Computed properties of Ti2CoGa (P4/mmm)

The starting structure is a calculated one from the Alexandria database (agm001115732).

Method
We optimised the atoms and lattice with plane-wave r2SCAN in our DFT code, keeping the symmetry. We then ran the hybrid HSE06 (our DFT code) and LDA (VASP) on the result. For comparison we relaxed it with PBEsol (our DFT code).

Computing times, on virtual CPUs of a shared AMD EPYC server
Method | k-points | One run
r2SCAN (our DFT code) | 14×14×6 | 45 s on 1 CPU
r2SCAN (VASP) | 14×14×6 | not given
PBEsol (our DFT code) | 14×14×6 | 26 s on 1 CPU
LDA (VASP) | 14×14×6 | not given
v2-sregTM (VASP) | 14×14×6 | not given
r2SCAN+rVV10 (our DFT code) | 14×14×6 | 57 s on 2 CPUs
HSE06 (our DFT code) | 13×13×6 | 40 s on 6 CPUs
PBEsol+DMFT (w2dynamics) | 12×12×6 | not given
One run is the wall time to compute the 4-atom cell from scratch, at fixed geometry with those k-points, plus any analysis of its bands, orbitals and charges, which differs between methods. DMFT's k-points and times are for primitive cells, which can have fewer atoms, and one run covers its bands and all the iterations of its loop.

The properties listed below are for a state with no moment on Co. The Fermi velocity is from interpolated bands, which at times puts it 10 to 20% too low. HSE06 tends to make a metal's bands too wide and its moments too large, so a GGA is often nearer to measurement. The density of states is a broadened average over interpolated bands, and can be 20% or more from the value at the Fermi level itself.

Structure
data_Ti2CoGa
_symmetry_space_group_name_H-M 'P4/mmm'
_symmetry_Int_Tables_number 123
_cell_length_a 2.768
_cell_length_b 2.768
_cell_length_c 7.39
_cell_angle_alpha 90
_cell_angle_beta 90
_cell_angle_gamma 90
loop_
_atom_site_label
_atom_site_fract_x
_atom_site_fract_y
_atom_site_fract_z
Ti1 0 0 0.2233
Co1 0.5 0.5 0
Ga1 0.5 0.5 0.5

Properties
Property | Method and value
Formation energy (eV/atom) | r2SCAN gives −0.355, PBEsol gives −0.426
Volume per atom (Å³) | r2SCAN gives 14.15, PBEsol gives 13.88
Bulk modulus (GPa) | PBEsol gives 151
Density of states at E_F (states/eV per atom) | r2SCAN gives 1.04, HSE06 gives 0.49, PBEsol gives 1.15, LDA gives 1.19
Shear modulus (GPa) | PBEsol gives 52
Debye temperature from elasticity (K) | PBEsol gives 389
Mean Fermi velocity (10⁵ m/s) | r2SCAN gives 2.0, HSE06 gives 2.0, PBEsol gives 2.0, LDA gives 1.9

It has no band gap in r2SCAN, and the states at the Fermi level are mainly Ti d and Co d. It has none in HSE06 either. The machine-learned potential SevenNet-0 has no result, as it relaxes the parent to another structure. Dynamical mean-field theory (PBEsol+DMFT in w2dynamics; U = 7.3 eV and J = 0.88 eV on Co d; U = 3.7 eV and J = 0.57 eV on Ti d) describes the paramagnet at 600 K. Such results depend on U and J. The paramagnet is a Fermi liquid. It has a mass enhancement of 1.4 and no large unscreened d moment.

Stability
At 0 K, PBEsol finds no imaginary vibration at the zone centre.